Relaxed structures: Cu2ZnSnS4

A uniaxial stress strained Cu2ZnSnS4 along [001]. Positive strain is tensile. The atoms and the rest of the lattice relaxed, so that the only stress is the imposed one.

Cu2ZnSnS4 (I-4), relaxed in PBEsol+D3(BJ) (GPAW):
{"group": "I-4", "cell": {"a": 5.329, "c": 10.663}, "sites": [["Cu", "2a", 0, 0, 0], ["Cu", "2d", 0, 0.5, 0.75], ["S", "8g", 0.2325, 0.7401, 0.88], ["Sn", "2c", 0, 0.5, 0.25], ["Zn", "2b", 0, 0, 0.5]]}

Cu2ZnSnS4 (I-4), relaxed in vdW-DF2 (VASP):
{"group": "I-4", "cell": {"a": 5.633, "c": 11.253}, "sites": [["Cu", "2a", 0, 0, 0], ["Cu", "2d", 0, 0.5, 0.75], ["S", "8g", 0.2368, 0.7419, 0.8793], ["Sn", "2c", 0, 0.5, 0.25], ["Zn", "2b", 0, 0, 0.5]]}

Cu2ZnSnS4 (I-4), relaxed in vdW-DF-cx (SIESTA):
{"group": "I-4", "cell": {"a": 5.435, "c": 10.902}, "sites": [["Cu", "2a", 0, 0, 0], ["Cu", "2d", 0, 0.5, 0.75], ["S", "8g", 0.2309, 0.7402, 0.88], ["Sn", "2c", 0, 0.5, 0.25], ["Zn", "2b", 0, 0, 0.5]]}

Cu2ZnSnS4 (I-4), -1.5% uniaxial strain along [001], relaxed in r2SCAN (our DFT code):
{"group": "I-4", "cell": {"a": 5.445, "c": 10.661}, "sites": [["Cu", "2a", 0, 0, 0], ["Cu", "2d", 0, 0.5, 0.75], ["S", "8g", 0.2359, 0.7422, 0.8793], ["Sn", "2c", 0, 0.5, 0.25], ["Zn", "2b", 0, 0, 0.5]]}

Cu2ZnSnS4 (I-4), -1.5% uniaxial strain along [001], relaxed in PBEsol+D3(BJ) (GPAW):
{"group": "I-4", "cell": {"a": 5.362, "c": 10.502}, "sites": [["Cu", "2a", 0, 0, 0], ["Cu", "2d", 0, 0.5, 0.75], ["S", "8g", 0.2328, 0.7402, 0.8802], ["Sn", "2c", 0, 0.5, 0.25], ["Zn", "2b", 0, 0, 0.5]]}

Cu2ZnSnS4 (I-4), -1.5% uniaxial strain along [001], relaxed in vdW-DF2 (VASP):
{"group": "I-4", "cell": {"a": 5.665, "c": 11.084}, "sites": [["Cu", "2a", 0, 0, 0], ["Cu", "2d", 0, 0.5, 0.75], ["S", "8g", 0.2371, 0.7419, 0.8795], ["Sn", "2c", 0, 0.5, 0.25], ["Zn", "2b", 0, 0, 0.5]]}

Cu2ZnSnS4 (I-4), -1.5% uniaxial strain along [001], relaxed in vdW-DF-cx (SIESTA):
{"group": "I-4", "cell": {"a": 5.468, "c": 10.739}, "sites": [["Cu", "2a", 0, 0, 0], ["Cu", "2d", 0, 0.5, 0.75], ["S", "8g", 0.2312, 0.7403, 0.8802], ["Sn", "2c", 0, 0.5, 0.25], ["Zn", "2b", 0, 0, 0.5]]}

Cu2ZnSnS4 (I-4), -3% uniaxial strain along [001], relaxed in r2SCAN (our DFT code):
{"group": "I-4", "cell": {"a": 5.478, "c": 10.499}, "sites": [["Cu", "2a", 0, 0, 0], ["Cu", "2d", 0, 0.5, 0.75], ["S", "8g", 0.2361, 0.7422, 0.8795], ["Sn", "2c", 0, 0.5, 0.25], ["Zn", "2b", 0, 0, 0.5]]}

Cu2ZnSnS4 (I-4), -3% uniaxial strain along [001], relaxed in PBEsol+D3(BJ) (GPAW):
{"group": "I-4", "cell": {"a": 5.395, "c": 10.342}, "sites": [["Cu", "2a", 0, 0, 0], ["Cu", "2d", 0, 0.5, 0.75], ["S", "8g", 0.233, 0.7402, 0.8804], ["Sn", "2c", 0, 0.5, 0.25], ["Zn", "2b", 0, 0, 0.5]]}

Cu2ZnSnS4 (I-4), -3% uniaxial strain along [001], relaxed in vdW-DF2 (VASP):
{"group": "I-4", "cell": {"a": 5.698, "c": 10.915}, "sites": [["Cu", "2a", 0, 0, 0], ["Cu", "2d", 0, 0.5, 0.75], ["S", "8g", 0.2374, 0.742, 0.8796], ["Sn", "2c", 0, 0.5, 0.25], ["Zn", "2b", 0, 0, 0.5]]}

Cu2ZnSnS4 (I-4), -3% uniaxial strain along [001], relaxed in vdW-DF-cx (SIESTA):
{"group": "I-4", "cell": {"a": 5.503, "c": 10.576}, "sites": [["Cu", "2a", 0, 0, 0], ["Cu", "2d", 0, 0.5, 0.75], ["S", "8g", 0.2315, 0.7403, 0.8804], ["Sn", "2c", 0, 0.5, 0.25], ["Zn", "2b", 0, 0, 0.5]]}

Cu2ZnSnS4 (I-4), -4.5% uniaxial strain along [001], relaxed in r2SCAN (our DFT code):
{"group": "I-4", "cell": {"a": 5.511, "c": 10.337}, "sites": [["Cu", "2a", 0, 0, 0], ["Cu", "2d", 0, 0.5, 0.75], ["S", "8g", 0.2364, 0.7423, 0.8796], ["Sn", "2c", 0, 0.5, 0.25], ["Zn", "2b", 0, 0, 0.5]]}

Cu2ZnSnS4 (I-4), -4.5% uniaxial strain along [001], relaxed in PBEsol (our DFT code):
{"group": "I-4", "cell": {"a": 5.471, "c": 10.27}, "sites": [["Cu", "2a", 0, 0, 0], ["Cu", "2d", 0, 0.5, 0.75], ["S", "8g", 0.2322, 0.7405, 0.8805], ["Sn", "2c", 0, 0.5, 0.25], ["Zn", "2b", 0, 0, 0.5]]}

Cu2ZnSnS4 (I-4), -4.5% uniaxial strain along [001], relaxed in PBEsol+D3(BJ) (GPAW):
{"group": "I-4", "cell": {"a": 5.429, "c": 10.182}, "sites": [["Cu", "2a", 0, 0, 0], ["Cu", "2d", 0, 0.5, 0.75], ["S", "8g", 0.2333, 0.7403, 0.8806], ["Sn", "2c", 0, 0.5, 0.25], ["Zn", "2b", 0, 0, 0.5]]}

Cu2ZnSnS4 (I-4), -4.5% uniaxial strain along [001], relaxed in vdW-DF2 (VASP):
{"group": "I-4", "cell": {"a": 5.731, "c": 10.746}, "sites": [["Cu", "2a", 0, 0, 0], ["Cu", "2d", 0, 0.5, 0.75], ["S", "8g", 0.2378, 0.7421, 0.8798], ["Sn", "2c", 0, 0.5, 0.25], ["Zn", "2b", 0, 0, 0.5]]}

Cu2ZnSnS4 (I-4), -4.5% uniaxial strain along [001], relaxed in vdW-DF-cx (SIESTA):
{"group": "I-4", "cell": {"a": 5.535, "c": 10.412}, "sites": [["Cu", "2a", 0, 0, 0], ["Cu", "2d", 0, 0.5, 0.75], ["S", "8g", 0.2318, 0.7404, 0.8806], ["Sn", "2c", 0, 0.5, 0.25], ["Zn", "2b", 0, 0, 0.5]]}

Cu2ZnSnS4 (I-4), -4.5% uniaxial strain along [001], other dimensions held, relaxed in r2SCAN (our DFT code):
{"group": "I-4", "cell": {"a": 5.414, "c": 10.337}, "sites": [["Cu", "2a", 0, 0, 0], ["Cu", "2d", 0, 0.5, 0.75], ["S", "8g", 0.2349, 0.7414, 0.8798], ["Sn", "2c", 0, 0.5, 0.25], ["Zn", "2b", 0, 0, 0.5]]}

Cu2ZnSnS4 (I-4), -4.5% uniaxial strain along [001], other dimensions held, relaxed in PBEsol (our DFT code):
{"group": "I-4", "cell": {"a": 5.373, "c": 10.27}, "sites": [["Cu", "2a", 0, 0, 0], ["Cu", "2d", 0, 0.5, 0.75], ["S", "8g", 0.2312, 0.7397, 0.8806], ["Sn", "2c", 0, 0.5, 0.25], ["Zn", "2b", 0, 0, 0.5]]}

Cu2ZnSnS4 (I-4), -4.5% uniaxial strain along [001], other dimensions held, relaxed in PBEsol+D3(BJ) (GPAW):
{"group": "I-4", "cell": {"a": 5.328, "c": 10.182}, "sites": [["Cu", "2a", 0, 0, 0], ["Cu", "2d", 0, 0.5, 0.75], ["S", "8g", 0.2323, 0.7394, 0.8808], ["Sn", "2c", 0, 0.5, 0.25], ["Zn", "2b", 0, 0, 0.5]]}

Cu2ZnSnS4 (I-4), -4.5% uniaxial strain along [001], other dimensions held, relaxed in vdW-DF2 (VASP):
{"group": "I-4", "cell": {"a": 5.633, "c": 10.746}, "sites": [["Cu", "2a", 0, 0, 0], ["Cu", "2d", 0, 0.5, 0.75], ["S", "8g", 0.2364, 0.7414, 0.8799], ["Sn", "2c", 0, 0.5, 0.25], ["Zn", "2b", 0, 0, 0.5]]}

Cu2ZnSnS4 (I-4), -4.5% uniaxial strain along [001], other dimensions held, relaxed in vdW-DF-cx (SIESTA):
{"group": "I-4", "cell": {"a": 5.435, "c": 10.412}, "sites": [["Cu", "2a", 0, 0, 0], ["Cu", "2d", 0, 0.5, 0.75], ["S", "8g", 0.2308, 0.7396, 0.8807], ["Sn", "2c", 0, 0.5, 0.25], ["Zn", "2b", 0, 0, 0.5]]}
